Relaxed structures: MoFePtNi

In MoFePtNi, every Mo atom was replaced by Cr, Ta or W. Each began in the structure of MoFePtNi, and the atoms and the lattice relaxed within its symmetry.

CrFePtNi (P4mm), held on the lattice of MoFePtNi, spin-polarized, relaxed in PBE (Quantum ESPRESSO):
{"group": "P4mm", "cell": {"a": 2.686, "c": 7.519}, "sites": [["Cr", "1a", 0, 0, 0.0122], ["Fe", "1a", 0, 0, 0.4853], ["Ni", "1b", 0.5, 0.5, 0.2444], ["Pt", "1b", 0.5, 0.5, 0.7581]]}
